Relaxed structures from a DFT study of Ba on Si's site in SiC (F-43m)

They can include metastable forms and reference structures, such as a clean host or a free molecule. Learned potentials proposed many of the starting structures, and made any amorphous part.

A periodic cell (BaC36Si35, charge -2), relaxed in r2SCAN:
72
Lattice="0 -4.3567 8.7134 8.7134 0 4.3567 -4.3567 8.7134 0" pbc="T T T"
C -1.072 3.259 1.082
C 1.387 1.365 1.373
Si 2.242 0.044 2.23
Si 0.063 2.237 2.218
Si -2.174 4.356 2.17
Si 2.196 4.383 2.199
Si 0.001 6.541 2.18
C -1.066 1.098 3.221
C 1.098 -1.086 3.254
C 3.341 1.099 3.335
C 1.113 3.333 3.315
C -1.09 5.446 3.264
C 3.259 5.483 3.29
C 1.097 7.627 3.282
Si 0.009 0.026 4.308
Si -2.157 2.164 4.328
Si 6.487 2.244 4.306
Si 4.394 0.005 4.389
Si 2.204 2.198 4.364
Si 0.001 4.354 4.356
Si 4.333 4.403 4.364
Si -2.185 6.531 4.355
Si 2.125 6.495 4.42
C 3.27 -1.098 5.445
C 1.108 1.085 5.427
C -1.047 3.238 5.378
C -3.273 5.428 5.45
C 5.478 1.091 5.458
C 3.272 3.286 5.464
C 1.022 5.397 5.472
C 5.445 5.456 5.453
C 3.001 7.344 5.732
Si -0.047 -2.131 6.468
Si 2.18 -0.009 6.529
Si 0.006 2.155 6.516
Si 4.367 2.183 6.535
Si -2.144 4.291 6.479
Si -0.027 6.515 6.55
Si 6.497 -0.049 6.585
Si 2.16 4.351 6.559
Si 4.316 6.485 6.593
C -2.991 2.979 7.359
C 1.104 -1.123 7.618
C -1.023 1.018 7.615
C 3.26 1.096 7.614
C 1.069 3.249 7.629
C 5.454 3.265 7.625
C -1.134 5.423 7.613
C 5.37 -1.104 7.653
C 3.259 5.378 7.694
Si 6.505 -2.181 8.706
Si 0.032 -0.037 8.707
Si 4.351 0.007 8.707
Si -2.129 2.119 8.669
Si 2.175 2.177 8.722
Si -0.047 4.35 8.688
Si 4.352 4.324 8.747
Si 2.234 -2.136 8.757
C 5.358 -3.267 9.745
C 7.625 -1.033 9.716
C 5.46 1.056 9.726
C 3.303 -1.013 9.81
C 1.09 1.085 9.808
C -1.101 3.259 9.799
C 3.264 3.252 9.832
Si 2.114 4.403 10.842
Si 4.352 -2.145 10.895
Si 6.54 0.008 10.86
Si 4.403 2.126 10.854
C 7.326 -2.973 11.68
C 5.391 -1.004 11.98
Ba 8.702 -4.334 13.062

A periodic cell (BaC36Si35), relaxed in r2SCAN:
72
Lattice="0 -4.3567 8.7134 8.7134 0 4.3567 -4.3567 8.7134 0" pbc="T T T"
C -1.068 3.251 1.07
C 1.275 1.229 1.263
Si 2.217 0.011 2.191
Si 0.061 2.204 2.196
Si -2.158 4.344 2.175
Si 2.183 4.362 2.183
Si 0.007 6.527 2.169
C -1.069 1.096 3.229
C 1.114 -1.102 3.268
C 3.313 1.084 3.304
C 1.106 3.302 3.296
C -1.072 5.436 3.265
C 3.262 5.461 3.279
C 1.115 7.63 3.281
Si 0.021 0.024 4.308
Ba 8.28 0.039 4.309
Si -2.164 2.169 4.34
Si 6.453 2.304 4.323
Si 4.374 0 4.369
Si 2.198 2.181 4.358
Si -0.004 4.334 4.359
Si 4.335 4.388 4.367
Si 2.109 6.429 4.386
Si -2.156 6.524 4.355
C 3.283 -1.099 5.444
C 1.105 1.082 5.429
C 5.487 1.082 5.437
C -1.069 3.242 5.414
C -3.258 5.431 5.442
C 3.278 3.27 5.453
C 1.04 5.392 5.48
C 5.461 5.43 5.455
C 3.061 7.301 5.767
Si 0.024 -2.082 6.414
Si 2.19 -0.005 6.524
Si 0.004 2.154 6.523
Si 4.368 2.181 6.537
Si -2.165 4.303 6.523
Si -0.029 6.51 6.546
Si 6.479 -0.02 6.634
Si 2.173 4.327 6.56
Si 4.397 6.435 6.633
C -3.097 3.076 7.478
C 1.106 -1.111 7.606
C 5.385 -1.115 7.645
C -1.05 1.039 7.616
C 3.271 1.089 7.612
C 1.078 3.244 7.628
C 5.461 3.259 7.622
C -1.117 5.426 7.61
C 3.264 5.376 7.688
Si 2.198 -2.184 8.734
Si 6.519 -2.183 8.699
Si 0.025 -0.022 8.694
Si 4.339 -0.001 8.713
Si -2.149 2.147 8.689
Si 2.177 2.165 8.713
Si -0.044 4.338 8.681
Si 4.367 4.32 8.743
C 5.365 -3.252 9.741
C 7.618 -1.028 9.711
C 5.447 1.066 9.743
C 3.269 -1.054 9.795
C 1.096 1.077 9.801
C -1.081 3.25 9.803
C 3.269 3.25 9.826
Si 2.083 4.371 10.769
Si 4.324 -2.16 10.882
Si 6.538 0.022 10.856
Si 4.402 2.136 10.873
C 7.338 -2.907 11.602
C 5.383 -1.017 11.949

A periodic cell (BaC36Si35, atomic moments summing to 1.1 μB), relaxed in r2SCAN:
72
Lattice="0 -4.3567 8.7134 8.7134 0 4.3567 -4.3567 8.7134 0" pbc="T T T"
C -1.082 3.267 1.076
C 1.308 1.302 1.299
Si 2.221 0.046 2.215
Si 0.045 2.225 2.194
Si -2.173 4.349 2.172
Si 2.175 4.368 2.183
Si -0.004 6.54 2.175
C -1.074 1.098 3.226
C 1.09 -1.085 3.254
C 3.319 1.097 3.317
C 1.098 3.314 3.299
C -1.094 5.448 3.262
C 3.254 5.472 3.284
C 1.09 7.633 3.277
Si 0.001 0.022 4.319
Si -2.166 2.171 4.321
Si 6.493 2.244 4.309
Si -0.007 4.349 4.343
Ba 4.297 8.562 4.323
Si 4.374 0.007 4.379
Si 2.191 2.191 4.358
Si 4.331 4.38 4.359
Si -2.18 6.54 4.352
Si 2.078 6.459 4.37
C 3.265 -1.092 5.443
C 1.099 1.086 5.425
C 5.469 1.092 5.448
C -1.059 3.237 5.39
C -3.279 5.436 5.441
C 5.437 5.452 5.446
C 3.264 3.281 5.454
C 1.024 5.399 5.471
C 2.949 7.294 5.784
Si -2.115 4.354 6.446
Si 4.321 -2.188 6.542
Si -0.04 -2.124 6.477
Si 2.175 -0.003 6.525
Si 0.013 2.157 6.514
Si 4.357 2.187 6.531
Si 6.46 0.004 6.613
Si 2.159 4.337 6.552
Si 4.353 6.452 6.63
C -2.949 2.944 7.31
C 1.098 -1.107 7.61
C 5.379 -1.107 7.649
C -1.038 1.028 7.601
C 3.258 1.098 7.613
C 1.068 3.251 7.624
C 5.447 3.267 7.619
C -1.129 5.43 7.613
C 3.246 5.381 7.687
Si 6.505 -2.182 8.714
Si 2.205 -2.143 8.743
Si 0.027 -0.032 8.705
Si 4.333 0.002 8.704
Si -2.095 2.092 8.712
Si 2.165 2.176 8.713
Si 4.354 4.322 8.74
Si -0.039 4.352 8.686
C 7.62 -1.042 9.725
C 5.458 1.058 9.735
C 5.364 -3.265 9.752
C 3.285 -1.033 9.803
C 1.084 1.089 9.803
C -1.103 3.266 9.796
C 3.258 3.257 9.825
Si 4.351 2.094 10.811
Si 2.111 4.41 10.838
Si 4.34 -2.152 10.892
Si 6.535 -0.005 10.861
C 7.376 -3.004 11.72
C 5.393 -1.022 11.974

A periodic cell (BaC36Si35, charge +2, atomic moments summing to 2.2 μB), relaxed in r2SCAN:
72
Lattice="0 -4.3567 8.7134 8.7134 0 4.3567 -4.3567 8.7134 0" pbc="T T T"
C -1.08 3.264 1.084
C 1.386 1.375 1.377
Si -2.18 4.356 2.187
Si 2.183 4.38 2.187
Si 0 6.525 2.179
Si 2.269 -0.004 2.261
Si 0.007 2.265 2.251
C -1.074 1.094 3.234
C 1.092 -1.086 3.257
C 3.324 1.109 3.317
C 1.121 3.315 3.306
C -1.089 5.443 3.267
C 3.264 5.477 3.283
C 1.093 7.629 3.276
Si 0.01 0.026 4.33
Si -2.168 2.176 4.334
Si 4.378 0.003 4.384
Si 2.2 2.192 4.375
Si 6.457 2.269 4.36
Si 0.001 4.357 4.355
Si 4.333 4.382 4.365
Si -2.169 6.535 4.354
Si 2.093 6.462 4.363
C 3.271 -1.093 5.443
C 1.105 1.085 5.431
C -1.05 3.237 5.396
C -3.271 5.435 5.447
C 5.442 5.454 5.447
C 5.469 1.092 5.455
C 3.273 3.28 5.46
C 1.042 5.406 5.474
C 2.982 7.332 5.741
Si 0.007 -2.098 6.443
Si -2.104 4.349 6.447
Si 2.187 0.003 6.521
Si 0.019 2.159 6.52
Si 4.354 2.188 6.542
Si -0.022 6.527 6.536
Si 6.461 0.004 6.615
Si 2.165 4.337 6.552
Si 4.36 6.452 6.624
C -2.979 2.973 7.338
C 1.101 -1.112 7.618
C 5.389 -1.11 7.648
C -1.038 1.035 7.605
C 3.262 1.093 7.619
C 1.074 3.253 7.628
C 5.449 3.266 7.627
C -1.12 5.43 7.618
C 3.246 5.393 7.677
Si 6.512 -2.181 8.707
Si 2.261 -2.104 8.705
Si 0.029 -0.021 8.71
Si 4.348 0.009 8.702
Si -2.097 2.09 8.716
Si 2.167 2.171 8.709
Si -0.026 4.346 8.69
Si 4.355 4.33 8.732
C 7.612 -1.048 9.736
C 5.463 1.064 9.746
C 5.381 -3.255 9.761
C 3.295 -1.032 9.821
C 1.088 1.085 9.805
C -1.099 3.263 9.799
C 3.262 3.258 9.823
Si 4.351 2.1 10.817
Si 2.089 4.354 10.812
Si 4.353 -2.152 10.896
Si 6.54 0.008 10.866
C 7.328 -2.969 11.681
C 5.408 -1.024 11.966
Ba 8.706 -4.352 13.065

A periodic cell (BaC36Si35, charge +4), relaxed in r2SCAN:
72
Lattice="0 -4.3567 8.7134 8.7134 0 4.3567 -4.3567 8.7134 0" pbc="T T T"
C -1.115 3.287 1.108
C 0.928 0.986 1.455
C -0.482 0.2 1.893
Si -0.044 6.499 2.15
Si -2.205 4.376 2.202
Si 2.233 -0.044 2.309
Si 0.011 2.336 2.255
C -0.942 0.991 3.226
C 3.272 5.47 3.234
C 3.304 1.102 3.293
C 1.141 3.312 3.3
C -1.086 5.424 3.291
C 1.074 7.66 3.259
C 1.212 -1.13 3.432
Si 1.91 6.296 4.109
Si -0.004 4.317 4.332
Si 4.329 0.01 4.384
Si 2.211 2.179 4.378
Si 6.428 2.291 4.362
Si 4.327 4.401 4.379
Si 0.101 -0.034 4.451
Si -2.122 6.479 4.453
C 5.383 1.147 5.429
C -1.033 3.169 5.36
C 3.294 -1.107 5.486
C 1.146 1.079 5.478
C 3.261 3.296 5.452
C -3.284 5.382 5.497
C 1.073 5.43 5.452
C 5.417 5.509 5.457
Si -2.101 4.266 6.437
Si -0.031 -2.132 6.481
Si 6.398 0.122 6.512
Si 0.043 2.137 6.535
Si 4.304 2.201 6.548
Si 2.192 4.361 6.539
Si -0.017 6.517 6.535
Si 2.194 -0.031 6.562
Si 4.488 6.602 6.698
C -2.952 2.854 7.337
C 5.473 -1.11 7.547
C 1.065 -1.157 7.635
C -1.023 1.013 7.605
C 3.253 1.076 7.634
C 5.441 3.249 7.616
C 1.087 3.275 7.616
C -1.139 5.378 7.601
C 3.276 5.482 7.603
Si 4.328 -0.066 8.646
Si 2.103 -2.269 8.698
Si 6.537 -2.16 8.678
Si 0.012 -0.042 8.709
Si -2.078 2.067 8.72
Si 6.525 2.13 8.653
Si 2.156 2.169 8.7
Si -0.033 4.338 8.679
Si 4.359 4.351 8.707
C 5.364 -3.221 9.705
C 5.469 0.974 9.676
C 3.217 -1.15 9.773
C 7.614 -1.074 9.761
C 1.075 1.078 9.795
C -1.105 3.266 9.806
C 3.255 3.27 9.801
Si 4.387 2.023 10.71
Si 2.031 4.405 10.75
Si 2.159 -0.029 10.834
Si 4.338 -2.161 10.89
Si 6.542 -0.014 10.877
C 7.267 -2.982 11.751
C 5.374 -0.996 11.969
Ba 4.177 4.097 12.583

A periodic cell (BaC36Si35, charge +4, atomic moments summing to 1 μB), relaxed in r2SCAN:
72
Lattice="0 -4.3567 8.7134 8.7134 0 4.3567 -4.3567 8.7134 0" pbc="T T T"
C -1.078 3.271 1.082
C 1.364 1.346 1.353
Si 0.001 2.257 2.242
Si -2.172 4.361 2.187
Si 0.008 6.522 2.172
Si 2.265 -0.012 2.251
C -1.075 1.098 3.244
C 1.095 -1.085 3.263
C 3.32 1.107 3.313
C 1.135 3.309 3.299
C -1.078 5.449 3.267
C 3.27 5.481 3.279
C 1.103 7.633 3.278
Si 0.018 0.026 4.336
Si -2.172 2.186 4.335
Si 0.001 4.353 4.337
Si 2.088 6.446 4.345
Si 4.377 0.001 4.38
Si 2.203 2.184 4.374
Si 6.457 2.283 4.369
Si 4.339 4.382 4.37
Si -2.158 6.537 4.354
Ba 4.253 8.678 4.358
C 3.28 -1.09 5.444
C 1.111 1.084 5.433
C -1.04 3.246 5.399
C -3.263 5.443 5.445
C 5.445 5.46 5.449
C 5.476 1.096 5.452
C 3.278 3.282 5.456
C 1.06 5.413 5.49
C 2.943 7.29 5.797
Si 0.027 -2.089 6.438
Si 2.193 0.004 6.521
Si 0.02 2.154 6.517
Si 4.357 2.195 6.545
Si -2.104 4.359 6.45
Si -0.027 6.525 6.538
Si 6.45 0.021 6.636
Si 2.172 4.32 6.556
Si 4.382 6.442 6.641
C -2.983 2.998 7.352
C 1.104 -1.106 7.613
C -1.044 1.039 7.6
C 3.27 1.097 7.617
C 1.076 3.25 7.629
C 5.454 3.277 7.624
C -1.111 5.434 7.619
C 5.389 -1.119 7.656
C 3.234 5.395 7.68
Si 6.511 -2.186 8.717
Si 2.249 -2.117 8.693
Si 0.031 -0.016 8.706
Si 4.341 0.013 8.702
Si -2.096 2.098 8.723
Si 2.17 2.166 8.706
Si -0.026 4.334 8.686
Si 4.366 4.331 8.734
C 7.603 -1.047 9.737
C 5.381 -3.247 9.765
C 3.29 -1.043 9.819
C 1.094 1.085 9.802
C 5.466 1.077 9.752
C -1.091 3.262 9.802
C 3.262 3.266 9.82
Si 4.35 2.106 10.815
Si 2.085 4.343 10.798
Si 4.347 -2.158 10.897
Si 2.187 0.022 10.893
Si 6.537 0.011 10.866
C 7.319 -2.943 11.656
C 5.406 -1.025 11.954

A periodic cell (BaC36Si35, charge -1, atomic moments summing to 0.6 μB), relaxed in r2SCAN:
72
Lattice="0 -4.3567 8.7134 8.7134 0 4.3567 -4.3567 8.7134 0" pbc="T T T"
C -1.069 3.25 1.086
C 1.35 1.297 1.343
Si 2.237 0.019 2.229
Si 0.061 2.214 2.224
Si -2.171 4.348 2.183
Si 2.191 4.373 2.202
Si 0.004 6.528 2.186
C -1.069 1.091 3.233
C 1.105 -1.101 3.268
C 3.332 1.089 3.332
C 1.11 3.315 3.312
C -1.084 5.437 3.274
C 3.262 5.47 3.291
C 1.103 7.623 3.289
Si 0.015 0.021 4.312
Si -2.158 2.162 4.337
Si 6.45 2.277 4.341
Si 4.385 -0.002 4.388
Si 2.201 2.187 4.37
Si 0.003 4.346 4.364
Si 4.334 4.398 4.373
Si -2.174 6.525 4.362
Si 2.14 6.482 4.421
C 1.105 1.077 5.435
C -1.053 3.236 5.397
C 3.274 -1.102 5.453
C 5.478 1.084 5.459
C 3.275 3.277 5.465
C -3.269 5.421 5.458
C 1.033 5.398 5.473
C 5.455 5.439 5.463
C 3.057 7.359 5.715
Si -0.012 -2.097 6.433
Si 2.183 -0.012 6.533
Si 0.008 2.152 6.526
Si 4.365 2.18 6.543
Si -2.139 4.289 6.502
Si -0.021 6.512 6.55
Si 6.51 -0.051 6.59
Si 2.166 4.345 6.561
Si 4.34 6.478 6.596
C -3.023 3.008 7.421
C 1.1 -1.126 7.625
C 5.377 -1.1 7.646
C -1.03 1.022 7.623
C 3.261 1.09 7.62
C 1.075 3.247 7.634
C 5.456 3.257 7.632
C -1.125 5.423 7.619
C 3.267 5.377 7.692
Si 6.508 -2.182 8.687
Si 0.029 -0.031 8.712
Si 4.347 0.003 8.711
Si -2.132 2.12 8.692
Si 2.173 2.168 8.724
Si -0.046 4.34 8.691
Si 4.356 4.32 8.745
Si 2.229 -2.158 8.758
C 5.361 -3.255 9.744
C 7.61 -1.033 9.717
C 5.452 1.062 9.737
C 3.287 -1.027 9.81
C 1.094 1.078 9.815
C -1.089 3.249 9.811
C 3.268 3.248 9.836
Si 2.079 4.367 10.805
Si 4.331 -2.152 10.894
Si 6.536 0.023 10.864
Si 4.403 2.123 10.873
C 7.248 -2.891 11.598
C 5.387 -1.009 11.967
Ba 8.56 -4.235 12.958

A periodic cell (BaC36Si35, charge +1, atomic moments summing to 0.5 μB), relaxed in r2SCAN:
72
Lattice="0 -4.3567 8.7134 8.7134 0 4.3567 -4.3567 8.7134 0" pbc="T T T"
C -1.075 3.258 1.072
C 1.25 1.221 1.24
Si 2.204 0.024 2.195
Si 0.052 2.205 2.19
Si -2.163 4.346 2.18
Si 2.167 4.357 2.182
Si 0.003 6.529 2.176
C -1.073 1.099 3.231
C 1.106 -1.097 3.268
C 3.304 1.085 3.305
C 1.092 3.3 3.298
C -1.08 5.441 3.267
C 3.252 5.458 3.285
C 1.111 7.63 3.282
Si 0.016 0.029 4.312
Ba 8.318 -0.031 4.29
Si -2.169 2.172 4.331
Si 6.461 2.297 4.329
Si 4.37 0.003 4.369
Si 2.191 2.183 4.356
Si -0.01 4.341 4.357
Si 4.331 4.376 4.369
Si 2.088 6.424 4.39
Si -2.16 6.538 4.353
C 3.278 -1.092 5.445
C 1.101 1.086 5.429
C 5.496 1.078 5.435
C -1.077 3.238 5.416
C -3.269 5.442 5.439
C 3.271 3.269 5.455
C 1.028 5.392 5.488
C 5.446 5.436 5.458
C 3.036 7.289 5.778
Si 0.018 -2.073 6.421
Si 4.324 -2.19 6.548
Si 2.187 0.004 6.523
Si 0.01 2.159 6.52
Si 4.368 2.183 6.534
Si -2.132 4.364 6.48
Si 6.476 -0.014 6.639
Si 2.168 4.328 6.562
Si 4.383 6.437 6.646
C -3.027 3.016 7.392
C 1.098 -1.096 7.605
C -1.064 1.051 7.604
C 3.27 1.095 7.611
C 1.07 3.248 7.63
C 5.454 3.264 7.623
C -1.123 5.439 7.617
C 5.383 -1.109 7.653
C 3.253 5.378 7.694
Si 2.183 -2.17 8.737
Si 6.513 -2.18 8.707
Si 0.019 -0.016 8.7
Si 4.329 0.002 8.713
Si -2.119 2.118 8.738
Si 2.167 2.167 8.707
Si -0.045 4.345 8.684
Si 4.361 4.324 8.738
C 5.358 -3.247 9.748
C 7.614 -1.026 9.714
C 3.263 -1.049 9.797
C 1.087 1.084 9.801
C 5.45 1.072 9.752
C -1.089 3.261 9.809
C 3.259 3.257 9.823
Si 4.339 2.102 10.834
Si 2.074 4.375 10.775
Si 4.314 -2.16 10.884
Si 6.533 0.011 10.856
C 7.358 -2.929 11.615
C 5.386 -1.027 11.948

A periodic cell (BaC36Si35, charge +1, atomic moments summing to 1.7 μB), relaxed in r2SCAN:
72
Lattice="0 -4.3567 8.7134 8.7134 0 4.3567 -4.3567 8.7134 0" pbc="T T T"
Ba -4.276 8.629 0.098
C -1.082 3.266 1.074
C 1.408 1.403 1.397
Si -0.002 2.274 2.241
Si -2.18 4.354 2.174
Si 0.003 6.536 2.173
Si 2.269 0 2.26
C -1.073 1.097 3.231
C 1.088 -1.081 3.255
C 3.324 1.109 3.322
C 1.113 3.32 3.304
C -1.093 5.45 3.259
C 3.26 5.478 3.28
C 1.09 7.635 3.27
Si 0.001 0.021 4.333
Si 6.498 2.229 4.301
Si 4.383 0.003 4.384
Si 2.195 2.194 4.372
Si -0.008 4.362 4.352
Si 4.338 4.378 4.355
Si -2.178 6.537 4.356
Si 2.086 6.47 4.354
C 3.267 -1.09 5.443
C 1.097 1.091 5.428
C 5.466 1.097 5.448
C -1.057 3.243 5.395
C -3.278 5.441 5.439
C 5.439 5.454 5.442
C 3.266 3.284 5.453
C 1.036 5.408 5.466
C 2.957 7.311 5.761
Si -2.119 4.359 6.441
Si 4.332 -2.183 6.534
Si -0.049 -2.141 6.48
Si 2.176 0.003 6.519
Si 0.014 2.165 6.52
Si 4.357 2.193 6.531
Si 2.163 4.343 6.549
Si 6.455 0.01 6.608
Si 4.357 6.45 6.624
C -2.968 2.963 7.32
C 1.094 -1.107 7.609
C 5.386 -1.103 7.649
C -1.038 1.035 7.602
C 3.256 1.101 7.61
C 1.071 3.26 7.622
C 5.448 3.268 7.62
C -1.123 5.432 7.613
C 3.247 5.391 7.68
Si 6.511 -2.18 8.716
Si 2.252 -2.096 8.696
Si 0.027 -0.024 8.707
Si 4.343 0.016 8.698
Si -2.097 2.092 8.712
Si 2.165 2.182 8.71
Si 6.54 2.178 8.687
Si 4.354 4.329 8.736
Si -0.023 4.359 8.693
C 7.622 -1.045 9.736
C 5.457 1.063 9.742
C 5.379 -3.263 9.76
C 3.294 -1.03 9.815
C 1.087 1.09 9.8
C -1.099 3.27 9.793
C 3.257 3.261 9.818
Si 4.345 2.11 10.813
Si 2.13 4.406 10.85
Si 4.36 -2.153 10.894
Si 2.179 0.026 10.897
Si 6.538 -0.001 10.865
C 7.412 -3.055 11.758
C 5.405 -1.027 11.975

A periodic cell (BaC36Si35, charge +3, atomic moments summing to 0.6 μB), relaxed in r2SCAN:
72
Lattice="0 -4.3567 8.7134 8.7134 0 4.3567 -4.3567 8.7134 0" pbc="T T T"
C -1.075 3.264 1.081
C 1.352 1.329 1.342
Si 2.258 -0.017 2.246
Si 0.007 2.251 2.243
Si -2.169 4.358 2.19
Si 2.181 4.372 2.183
Si 0.01 6.521 2.179
C -1.072 1.093 3.243
C 1.101 -1.092 3.267
C 3.315 1.104 3.308
C 1.122 3.305 3.299
C -1.077 5.443 3.271
C 3.271 5.473 3.279
C 1.112 7.634 3.283
Si 0.024 0.028 4.333
Ba 8.559 0.011 4.322
Si -2.166 2.179 4.339
Si 4.373 0.002 4.379
Si 2.199 2.189 4.374
Si 6.447 2.296 4.372
Si 0 4.346 4.352
Si 4.338 4.381 4.375
Si 2.093 6.434 4.365
Si -2.155 6.535 4.358
C 3.279 -1.092 5.447
C 1.108 1.085 5.435
C 5.479 1.089 5.446
C -1.055 3.24 5.409
C 3.279 3.276 5.458
C -3.265 5.439 5.452
C 1.046 5.397 5.482
C 5.452 5.449 5.452
C 2.986 7.3 5.779
Si 0.032 -2.073 6.425
Si 2.193 0.006 6.522
Si 0.02 2.159 6.523
Si 4.362 2.191 6.546
Si -2.104 4.352 6.466
Si -0.02 6.522 6.537
Si 6.466 0.012 6.632
Si 2.173 4.327 6.557
Si 4.39 6.444 6.637
C -2.998 3.002 7.379
C 1.1 -1.104 7.617
C 5.393 -1.117 7.644
C -1.044 1.042 7.606
C 3.271 1.094 7.619
C 1.08 3.251 7.632
C 5.458 3.269 7.626
C -1.109 5.434 7.622
C 3.248 5.395 7.677
Si 6.518 -2.178 8.703
Si 2.245 -2.124 8.697
Si 0.029 -0.012 8.71
Si 4.346 0.007 8.701
Si -2.099 2.102 8.728
Si 2.174 2.168 8.709
Si -0.024 4.336 8.689
Si 4.37 4.332 8.73
C 7.602 -1.042 9.734
C 5.457 1.07 9.747
C 5.381 -3.237 9.761
C 3.282 -1.044 9.813
C 1.096 1.086 9.805
C -1.084 3.259 9.807
C 3.27 3.269 9.825
Si 4.359 2.101 10.822
Si 2.077 4.348 10.787
Si 4.337 -2.153 10.893
Si 6.539 0.023 10.862
C 7.303 -2.906 11.631
C 5.403 -1.023 11.946

A periodic cell (BaC36Si35, charge +3, atomic moments summing to 1.6 μB), relaxed in r2SCAN:
72
Lattice="0 -4.3567 8.7134 8.7134 0 4.3567 -4.3567 8.7134 0" pbc="T T T"
C -1.075 3.257 1.079
C 1.37 1.335 1.361
Si -2.169 4.354 2.191
Si 2.18 4.374 2.187
Si 0.009 6.518 2.18
Si 2.265 -0.022 2.254
Si 0.008 2.252 2.251
C -1.073 1.093 3.242
C 1.103 -1.093 3.269
C 3.319 1.104 3.312
C 1.123 3.305 3.303
C -1.078 5.439 3.272
C 3.267 5.472 3.281
C 1.11 7.633 3.281
Si 0.022 0.026 4.332
Si -2.17 2.177 4.338
Si 4.376 -0.002 4.381
Si 2.2 2.186 4.378
Si 6.44 2.295 4.367
Si -0.002 4.348 4.359
Si 4.336 4.384 4.377
Si 2.101 6.446 4.368
Si -2.155 6.533 4.359
C 3.279 -1.095 5.448
C 1.107 1.082 5.436
C 5.479 1.089 5.445
C -1.059 3.235 5.412
C 3.278 3.277 5.459
C -3.267 5.437 5.451
C 1.047 5.4 5.478
C 5.453 5.446 5.456
C 3.007 7.322 5.757
Si 0.025 -2.078 6.422
Si 2.193 0.003 6.523
Si 0.019 2.157 6.525
Si 4.359 2.189 6.546
Si -2.107 4.351 6.466
Si -0.016 6.523 6.537
Si 6.47 0.009 6.627
Si 2.172 4.332 6.556
Si 4.387 6.451 6.629
C -2.998 2.996 7.38
C 1.097 -1.111 7.617
C 5.395 -1.109 7.643
C -1.046 1.04 7.607
C 3.269 1.092 7.619
C 1.081 3.251 7.629
C 5.455 3.267 7.627
C -1.109 5.433 7.622
C 3.253 5.398 7.675
Si 6.517 -2.179 8.696
Si 2.251 -2.122 8.7
Si 0.027 -0.015 8.709
Si 4.344 0.008 8.702
Si -2.1 2.098 8.731
Si 2.171 2.165 8.709
Si -0.024 4.334 8.687
Si 4.364 4.33 8.73
C 7.598 -1.042 9.731
C 5.456 1.071 9.75
C 5.381 -3.238 9.757
C 3.282 -1.042 9.819
C 1.093 1.083 9.805
C -1.083 3.258 9.807
C 3.267 3.264 9.823
Si 4.353 2.103 10.828
Si 2.075 4.342 10.785
Si 4.339 -2.156 10.892
Si 6.536 0.02 10.864
C 7.287 -2.912 11.62
C 5.398 -1.02 11.948
Ba 8.589 -4.3 13.02
